Relaxed structures from a DFT study of Sb on Zn's site in ZnInGaO4 (R3m)

They can include metastable forms and reference structures, such as a clean host or a free molecule. Learned potentials proposed many of the starting structures, and made any amorphous part.

A periodic cell (Ga25In25O100SbZn24, charge +1), relaxed in r2SCAN:
175
Lattice="-8.2766 -4.7785 8.5883 0 9.557 8.5883 -8.2766 4.7785 -8.5883" pbc="T T T"
O -8.212 4.807 -6.229
Ga -9.902 3.838 -6.011
Ga -6.541 3.775 -5.981
Ga -8.278 6.766 -5.987
O -9.884 3.849 -4.1
O -6.635 3.834 -4.083
O -8.273 6.669 -4.087
In -13.237 1.914 -3.047
In -9.927 1.913 -3.019
In -6.621 1.899 -3.031
In -3.312 1.911 -3.047
In -11.582 4.783 -3.021
In -8.267 4.783 -2.955
In -4.953 4.785 -3.022
In -9.941 7.65 -3.031
In -6.612 7.654 -3.021
In -8.278 10.51 -3.046
O -11.584 2.871 -1.977
O -8.271 2.859 -1.959
O -4.966 2.867 -1.978
O -9.936 5.743 -1.959
O -6.607 5.743 -1.957
O -8.278 8.601 -1.978
Zn -9.903 0.004 -0.006
Zn -3.334 0.027 -0.042
Sb -16.379 0.088 -0.015
Zn -11.587 2.868 -0.002
Zn -8.277 2.863 0.012
Zn -4.979 2.872 -0.008
Zn -1.738 2.954 -0.049
Zn -9.937 5.737 0.012
Zn -6.621 5.734 0.013
Zn -3.326 5.748 -0.008
Zn -8.279 8.587 -0.007
Zn -4.96 8.576 -0.008
Zn -9.919 11.433 -0.039
O -13.259 1.901 0.551
O -9.937 1.911 0.557
O -6.619 1.908 0.558
O -3.309 1.918 0.552
O -11.592 4.776 0.557
O -8.279 4.778 0.556
O -4.965 4.776 0.559
O -6.624 7.647 0.56
O -9.935 7.65 0.558
O -8.267 10.511 0.552
Ga -11.566 -0.956 2.528
Ga -4.947 -0.954 2.521
Ga -8.261 -0.949 2.509
O -13.214 0.009 2.529
O -9.916 0.002 2.506
O -6.599 -0.002 2.498
O -3.268 -0.009 2.471
Ga -13.235 1.916 2.535
Ga -9.93 1.912 2.527
Ga -6.619 1.91 2.527
Ga -3.313 1.912 2.53
O -14.882 2.882 2.518
O -11.586 2.868 2.503
O -8.274 2.866 2.505
O -4.964 2.863 2.507
Ga -14.889 4.793 2.527
Ga -11.587 4.78 2.527
Ga -8.277 4.778 2.528
Ga -4.967 4.776 2.53
Ga -1.663 4.791 2.531
O -13.236 5.744 2.504
O -9.932 5.736 2.504
O -6.622 5.732 2.508
O -3.317 5.734 2.51
Ga -9.933 7.647 2.527
Ga -6.624 7.644 2.53
Ga -3.316 7.64 2.513
Ga -13.231 7.654 2.509
O -11.579 8.619 2.498
O -8.279 8.602 2.507
O -4.968 8.59 2.512
Ga -11.577 10.526 2.521
Ga -8.276 10.507 2.531
Ga -4.956 10.495 2.53
O -9.918 11.507 2.467
O -1.678 2.885 2.553
O -6.616 11.431 2.562
O -11.583 -0.954 4.479
O -8.265 -0.928 4.457
O -4.944 -0.949 4.47
O -13.247 1.913 4.486
O -9.935 1.916 4.475
O -6.621 1.908 4.475
O -3.314 1.894 4.48
O -14.897 4.779 4.477
O -11.588 4.777 4.474
O -8.281 4.778 4.476
O -4.969 4.771 4.478
O -1.657 4.784 4.484
O -13.217 7.642 4.457
O -9.937 7.649 4.475
O -6.631 7.647 4.478
O -3.342 7.626 4.461
O -11.572 10.53 4.469
O -8.297 10.519 4.482
O -4.96 10.507 4.484
In -8.284 -2.842 5.444
In -14.882 8.587 5.444
In -1.695 8.583 5.436
In -9.93 0.009 5.542
In -6.613 0.006 5.547
In -8.276 2.866 5.545
In -4.97 2.864 5.549
In -13.237 5.734 5.542
In -9.936 5.736 5.545
In -6.624 5.732 5.544
In -11.582 8.608 5.547
In -11.586 2.871 5.55
In -3.32 5.726 5.552
In -8.283 8.601 5.55
In -4.977 8.597 5.551
O -9.917 -1.92 6.586
O -6.638 -1.926 6.594
O -11.58 0.959 6.614
O -8.275 0.951 6.608
O -4.966 0.954 6.615
O -13.239 3.83 6.615
O -9.931 3.824 6.605
O -6.624 3.822 6.605
O -3.314 3.821 6.613
O -14.902 6.711 6.586
O -11.594 6.696 6.608
O -8.28 6.689 6.605
O -4.969 6.689 6.608
O -1.656 6.708 6.595
O -3.297 9.547 6.594
O -13.267 9.552 6.593
O -9.936 9.557 6.616
O -6.625 9.554 6.613
Zn -14.858 6.574 8.539
Zn -6.581 -1.843 8.559
Zn -8.278 0.959 8.573
Zn -4.951 0.977 8.581
Zn -9.931 3.824 8.568
Zn -6.62 3.826 8.567
Zn -3.306 3.832 8.58
Zn -11.585 6.688 8.574
Zn -8.274 6.69 8.568
Zn -4.963 6.692 8.571
Zn -13.158 9.557 8.557
Zn -6.608 9.558 8.581
O -9.945 0.036 9.148
O -6.609 0.029 9.142
O -11.579 2.87 9.142
O -8.274 2.873 9.133
O -4.962 2.884 9.138
O -13.216 5.698 9.148
O -9.926 5.734 9.132
O -6.616 5.737 9.132
O -3.296 5.753 9.136
O -11.551 8.598 9.144
O -8.258 8.598 9.138
O -4.94 8.605 9.137
O -1.563 8.656 9.092
O -8.334 -2.666 9.207
O -14.72 8.438 9.223
O -8.276 0.948 11.084
Ga -8.274 2.862 11.086
O -9.935 3.82 11.104
O -6.616 3.825 11.099
Ga -9.935 5.738 11.085
Ga -6.612 5.739 11.087
O -11.593 6.694 11.083
O -8.27 6.693 11.097
O -4.955 6.696 11.082
O -8.277 2.843 13.029
O -9.953 5.75 13.026
O -6.606 5.746 13.038
O -8.332 4.755 15.056

A periodic cell (Ga9In9O36SbZn8, charge +3), relaxed in HSE06:
63
Lattice="-4.966 -8.6013 0 4.966 -8.6013 0 -1.6553 -4.7785 8.5883" pbc="T T T"
Sb 0.005 -17.207 0.1
O -0.001 -15.344 0.461
O -3.35 -9.536 0.468
O 3.354 -9.529 0.458
O 1.649 -6.688 0.546
O -1.657 -12.41 0.568
O 1.64 -12.417 0.567
O -0.012 -9.564 0.568
O -1.649 -6.693 0.569
O 0.005 -3.828 0.568
O 0.003 -17.205 2.284
O -1.619 -14.347 2.435
O 1.684 -8.627 2.436
O 1.624 -14.348 2.465
Ga -1.649 -12.42 2.535
Ga 1.65 -12.421 2.539
O 0.009 -11.473 2.543
O -3.315 -11.435 2.484
O 3.307 -11.433 2.462
Ga 0 -9.565 2.535
O -1.686 -8.615 2.483
Ga -1.655 -6.688 2.536
Ga 1.667 -6.697 2.508
O 0.006 -5.737 2.54
Ga -0.001 -3.824 2.536
Ga -0.006 -15.244 2.641
Ga 3.268 -9.575 2.644
Ga -3.27 -9.58 2.673
O -3.269 -15.316 4.44
O -1.609 -18.117 4.502
O -0.013 -15.352 4.5
O 1.71 -12.455 4.497
O -5.006 -12.422 4.495
O -1.676 -12.441 4.468
O -3.361 -9.528 4.531
O 0.005 -9.531 4.469
O -1.677 -6.658 4.496
In 0.047 -5.761 5.447
In 1.617 -14.357 5.525
In -0.008 -11.464 5.506
In 3.311 -11.424 5.528
In -1.668 -14.337 5.558
In -3.314 -11.476 5.565
In -1.65 -8.594 5.566
In 1.651 -8.589 5.558
In -0.007 -17.198 5.677
O -1.677 -16.233 6.62
O -3.342 -13.391 6.587
O 0.003 -13.378 6.579
O -4.98 -10.538 6.627
O -1.657 -10.511 6.588
O 1.655 -10.515 6.581
O -3.295 -7.619 6.627
O -0.005 -7.612 6.587
O -1.654 -4.777 6.77
Zn -3.216 -13.333 8.534
Zn -0.113 -13.331 8.53
Zn 1.553 -10.438 8.532
Zn 0.006 -7.75 8.534
Zn -1.668 -16.24 8.581
Zn -4.875 -10.454 8.573
Zn -1.658 -10.512 8.56
Zn -3.317 -7.755 8.573

A periodic cell (Ga9In9O36SbZn8, charge +2, net moment 1 μB), relaxed in HSE06:
63
Lattice="-4.966 -8.6013 0 4.966 -8.6013 0 -1.6553 -4.7785 8.5883" pbc="T T T"
Sb -4.95 -8.612 0.045
O -0.011 -15.286 0.522
O -3.278 -9.576 0.543
O 3.298 -9.551 0.522
O -1.655 -12.421 0.566
O 1.646 -12.42 0.563
O -0.003 -9.56 0.567
O -1.65 -6.692 0.566
O 1.647 -6.686 0.552
O 0.004 -3.828 0.566
O 0.007 -17.206 2.33
O -1.637 -14.341 2.471
O 1.634 -14.344 2.485
Ga -1.651 -12.423 2.537
Ga 1.647 -12.419 2.529
O -3.308 -11.453 2.504
O 0.001 -11.469 2.525
O 3.308 -11.445 2.484
Ga 0.001 -9.561 2.537
O -1.667 -8.61 2.504
O 1.669 -8.613 2.472
Ga -1.654 -6.692 2.53
Ga 1.661 -6.693 2.516
O 0.004 -5.736 2.543
Ga 0.003 -3.822 2.53
Ga -0.008 -15.254 2.615
Ga -3.27 -9.58 2.64
Ga 3.275 -9.569 2.616
O -1.62 -18.118 4.493
O -3.278 -15.31 4.456
O -0.018 -15.342 4.493
O -4.983 -12.412 4.478
O -1.667 -12.435 4.477
O 1.676 -12.436 4.475
O -3.351 -9.534 4.518
O 0.004 -9.541 4.477
O -1.674 -6.681 4.478
In 0.032 -5.752 5.446
In 1.622 -14.351 5.498
In -0.007 -11.464 5.519
In 3.308 -11.431 5.499
In -1.668 -14.334 5.561
In -3.315 -11.474 5.559
In -1.652 -8.595 5.559
In 1.649 -8.591 5.561
In -0.005 -17.199 5.654
O -1.673 -16.236 6.62
O -3.34 -13.386 6.59
O 0.005 -13.379 6.582
O -4.982 -10.533 6.618
O -1.661 -10.509 6.593
O 1.658 -10.516 6.582
O -3.301 -7.62 6.619
O -0.008 -7.615 6.59
O -1.66 -4.775 6.614
Zn -3.234 -13.35 8.546
Zn -0.087 -13.342 8.542
Zn 1.579 -10.458 8.542
Zn 0.011 -7.728 8.546
Zn -1.667 -16.241 8.586
Zn -4.903 -10.469 8.575
Zn -1.659 -10.511 8.562
Zn -3.317 -7.723 8.575

A periodic cell (Ga9In9O36SbZn8, charge +1), relaxed in HSE06:
63
Lattice="-4.966 -8.6013 0 4.966 -8.6013 0 -1.6553 -4.7785 8.5883" pbc="T T T"
Zn -0.015 -11.46 0.009
Sb -4.92 -8.64 0.004
O -0.02 -15.228 0.58
O -1.651 -12.441 0.567
O 1.653 -12.427 0.556
O -3.153 -9.644 0.634
O 0.014 -9.554 0.568
O 3.227 -9.577 0.587
O -1.662 -6.692 0.563
O 1.647 -6.686 0.553
O -0.001 -3.814 0.562
O 0.019 -17.217 2.362
O -1.658 -14.34 2.517
O 1.646 -14.339 2.523
Ga -1.653 -12.43 2.54
Ga 1.641 -12.417 2.513
O -3.302 -11.484 2.538
O -0.012 -11.461 2.493
O 3.308 -11.461 2.523
Ga 0.005 -9.555 2.541
O -1.637 -8.598 2.54
O 1.655 -8.594 2.523
Ga -1.654 -6.694 2.524
Ga 1.653 -6.688 2.525
O 0.001 -5.733 2.522
Ga 0.006 -3.82 2.524
Ga -0.009 -15.263 2.585
Ga -3.249 -9.592 2.616
Ga 3.276 -9.565 2.587
O 1.621 -12.404 4.443
O -1.628 -18.112 4.483
O -3.298 -15.297 4.475
O -0.026 -15.338 4.482
O -4.953 -12.404 4.46
O -1.656 -12.429 4.488
O 0.003 -9.554 4.49
O -3.338 -9.54 4.509
O -1.665 -6.708 4.461
In 1.625 -14.34 5.45
In -0.01 -11.462 5.54
In 3.3 -11.438 5.45
In 0.008 -5.737 5.454
In -0.004 -17.199 5.634
In -1.67 -14.332 5.56
In -3.315 -11.472 5.553
In -1.654 -8.593 5.555
In 1.645 -8.588 5.56
O -1.689 -4.755 6.435
O -1.672 -16.236 6.622
O -3.339 -13.38 6.597
O 0.004 -13.384 6.581
O -4.989 -10.528 6.604
O -1.668 -10.504 6.605
O 1.662 -10.512 6.581
O -3.308 -7.615 6.605
O -0.012 -7.617 6.597
Zn -0.062 -13.352 8.544
Zn 1.602 -10.477 8.545
Zn -3.24 -13.367 8.56
Zn -4.935 -10.485 8.565
Zn -1.665 -10.506 8.576
Zn -3.323 -7.689 8.567
Zn 0.026 -7.71 8.561

A periodic cell (Ga9In9O36SbZn8, charge +3), relaxed in DD-RSH-CAM:
63
Lattice="-4.966 -8.6013 0 4.966 -8.6013 0 -1.6553 -4.7785 8.5883" pbc="T T T"
Sb 0.002 -17.206 0.111
O 0 -15.359 0.468
O -3.364 -9.528 0.473
O 3.366 -9.523 0.464
O -1.659 -12.411 0.575
O 1.643 -12.419 0.575
O -0.012 -9.561 0.575
O -1.65 -6.693 0.577
O 1.649 -6.688 0.555
O 0.005 -3.827 0.577
O 0.004 -17.205 2.285
O -1.617 -14.348 2.437
O 1.686 -8.628 2.438
O 1.621 -14.349 2.466
Ga -1.648 -12.419 2.536
Ga 1.651 -12.421 2.541
O 0.01 -11.474 2.539
O -3.315 -11.433 2.485
O 3.306 -11.43 2.462
Ga 0 -9.566 2.536
O -1.688 -8.616 2.484
Ga -1.656 -6.688 2.539
Ga 1.667 -6.697 2.51
O 0.005 -5.737 2.537
Ga -0.002 -3.824 2.538
Ga -0.006 -15.245 2.646
Ga 3.269 -9.575 2.648
Ga -3.271 -9.58 2.677
O -3.27 -15.315 4.439
O -1.611 -18.119 4.5
O -0.012 -15.349 4.499
O 1.712 -12.456 4.498
O -5.008 -12.424 4.497
O -1.675 -12.441 4.466
O -3.359 -9.529 4.529
O 0.004 -9.532 4.466
O -1.676 -6.654 4.497
In 0.051 -5.763 5.443
In 1.615 -14.358 5.521
In -0.008 -11.463 5.501
In 3.31 -11.422 5.523
In -1.668 -14.337 5.55
In -3.314 -11.476 5.559
In -1.65 -8.594 5.56
In 1.651 -8.589 5.551
In -0.007 -17.198 5.665
O -1.676 -16.234 6.608
O -3.34 -13.39 6.577
O 0.001 -13.379 6.569
O -4.979 -10.535 6.617
O -1.658 -10.51 6.577
O 1.656 -10.514 6.571
O -3.298 -7.622 6.616
O -0.004 -7.614 6.577
O -1.656 -4.775 6.788
Zn -3.22 -13.334 8.537
Zn -0.108 -13.332 8.534
Zn 1.557 -10.442 8.535
Zn 0.005 -7.746 8.537
Zn -1.667 -16.241 8.584
Zn -4.878 -10.456 8.574
Zn -1.659 -10.512 8.563
Zn -3.316 -7.751 8.575

A periodic cell (Ga9In9O36SbZn8, charge +2, net moment 1 μB), relaxed in DD-RSH-CAM:
63
Lattice="-4.966 -8.6013 0 4.966 -8.6013 0 -1.6553 -4.7785 8.5883" pbc="T T T"
Zn -0.011 -11.463 0
Sb -4.949 -8.612 0.052
O -0.01 -15.31 0.529
O 3.32 -9.54 0.529
O -1.657 -12.422 0.574
O 1.648 -12.421 0.572
O -3.298 -9.565 0.55
O -0.003 -9.558 0.574
O -1.652 -6.692 0.576
O 1.648 -6.686 0.561
O 0.003 -3.826 0.576
O 0.006 -17.206 2.332
O -1.635 -14.343 2.473
O 1.631 -14.345 2.485
Ga -1.651 -12.423 2.539
Ga 1.648 -12.42 2.532
O -3.308 -11.452 2.504
O 0.001 -11.469 2.52
O 3.307 -11.443 2.484
Ga 0.001 -9.561 2.539
O -1.668 -8.611 2.504
O 1.672 -8.615 2.474
Ga -1.655 -6.692 2.533
Ga 1.661 -6.693 2.519
O 0.004 -5.736 2.538
Ga 0.002 -3.822 2.533
Ga -0.007 -15.256 2.62
Ga -3.271 -9.58 2.644
Ga 3.276 -9.569 2.62
O -1.623 -18.122 4.492
O -3.281 -15.308 4.456
O -0.016 -15.338 4.492
O -4.985 -12.415 4.479
O -1.666 -12.434 4.475
O 1.677 -12.436 4.475
O -3.348 -9.536 4.515
O 0.003 -9.543 4.475
O -1.673 -6.678 4.479
In 0.032 -5.753 5.445
In 1.622 -14.352 5.495
In -0.007 -11.464 5.513
In 3.308 -11.431 5.495
In -0.005 -17.199 5.64
In -1.668 -14.334 5.552
In -3.315 -11.474 5.552
In -1.652 -8.594 5.553
In 1.648 -8.591 5.552
O -1.671 -16.237 6.607
O -3.337 -13.386 6.581
O 0.003 -13.38 6.573
O -4.982 -10.529 6.608
O -1.662 -10.508 6.582
O 1.658 -10.514 6.573
O -3.304 -7.623 6.608
O -0.007 -7.619 6.581
O -1.662 -4.773 6.624
Zn -0.081 -13.344 8.546
Zn 1.583 -10.462 8.547
Zn -3.238 -13.351 8.55
Zn -4.906 -10.471 8.577
Zn -1.659 -10.511 8.566
Zn -3.317 -7.719 8.577
Zn 0.011 -7.723 8.55

A periodic cell (Ga9In9O36SbZn8, charge +1), relaxed in DD-RSH-CAM:
63
Lattice="-4.966 -8.6013 0 4.966 -8.6013 0 -1.6553 -4.7785 8.5883" pbc="T T T"
Zn -0.014 -11.461 0.011
Sb -4.924 -8.637 0.015
O -0.019 -15.251 0.589
O -1.653 -12.44 0.576
O 1.654 -12.427 0.568
O -3.177 -9.63 0.644
O 0.013 -9.552 0.577
O 3.247 -9.566 0.597
O -1.662 -6.694 0.573
O 1.649 -6.687 0.564
O 0 -3.813 0.573
O 0.016 -17.215 2.36
O -1.656 -14.341 2.517
O 1.645 -14.339 2.521
Ga -1.654 -12.429 2.542
Ga 1.641 -12.417 2.518
O -3.301 -11.483 2.537
O -0.011 -11.461 2.49
O 3.308 -11.46 2.521
Ga 0.004 -9.555 2.543
O -1.638 -8.6 2.539
O 1.656 -8.595 2.523
Ga -1.654 -6.695 2.529
Ga 1.653 -6.688 2.529
O 0.001 -5.733 2.519
Ga 0.006 -3.82 2.528
Ga -0.008 -15.26 2.59
Ga -3.249 -9.592 2.618
Ga 3.274 -9.567 2.592
O 1.62 -12.404 4.441
O -1.631 -18.118 4.481
O -3.301 -15.295 4.474
O -0.022 -15.333 4.48
O -4.953 -12.405 4.459
O -1.656 -12.428 4.486
O 0.002 -9.555 4.488
O -3.335 -9.542 4.504
O -1.665 -6.708 4.46
In 1.627 -14.339 5.45
In 3.3 -11.44 5.449
In -3.315 -11.472 5.547
In -0.01 -11.462 5.533
In -1.654 -8.594 5.548
In 0.007 -5.736 5.452
In -0.004 -17.199 5.619
In -1.67 -14.331 5.553
In 1.644 -8.588 5.553
O -1.689 -4.754 6.426
O -1.669 -16.238 6.609
O -3.335 -13.38 6.588
O 0.001 -13.384 6.573
O -4.986 -10.522 6.595
O -1.668 -10.504 6.594
O 1.66 -10.51 6.573
O -3.311 -7.621 6.596
O -0.01 -7.621 6.588
Zn -0.059 -13.355 8.549
Zn 1.607 -10.478 8.55
Zn -3.246 -13.371 8.565
Zn -4.936 -10.485 8.569
Zn -1.664 -10.506 8.58
Zn -3.324 -7.687 8.571
Zn 0.026 -7.703 8.566
